Crystal record: HfW3O8 (Pmmm)

HfW3O8 was modelled from HfNb3O8 (Pmmm; itself made from NbO2 by substitution) by replacing Nb by W.

Structure relaxed by PBEsol in the program VASP.

Computing times, on virtual CPUs of a shared server
Method | k-points | One run
PBEsol (VASP) | 11×5×5 | 2 min on 2 CPUs
r2SCAN (VASP) | 11×5×5 | 3.8 min on 2 CPUs
One run is the wall time to compute the 12-atom cell from scratch, at fixed geometry with those k-points, plus any analysis of its bands, orbitals and charges, which differs between methods.

The density of states is a broadened average over interpolated bands, and can be 20% or more from the value at the Fermi level itself.

Orthorhombic, Pmmm (No. 47), with a = 2.807 Å, b = 6.942 Å, c = 7.027 Å
O 2q (0, 0, 0.292), 2p (1/2, 0.283, 1/2), 2r (0, 1/2, 0.215), 2o (1/2, 0.216, 0)
W 1d (1/2, 0, 1/2), 1f (1/2, 1/2, 0), 1g (0, 1/2, 1/2)
Hf 1a (0, 0, 0)

Method | Formation energy (eV/atom) | Volume per atom (Å³) | Density of states within 0.4 eV of E_F (states/eV per atom)
PBEsol | −2.243 | 11.41 | 0.45

It has no band gap in PBEsol, and the states at the Fermi level are mainly W d. The machine-learned potential PET-OMat-S has no result, as it relaxes the crystal to another structure.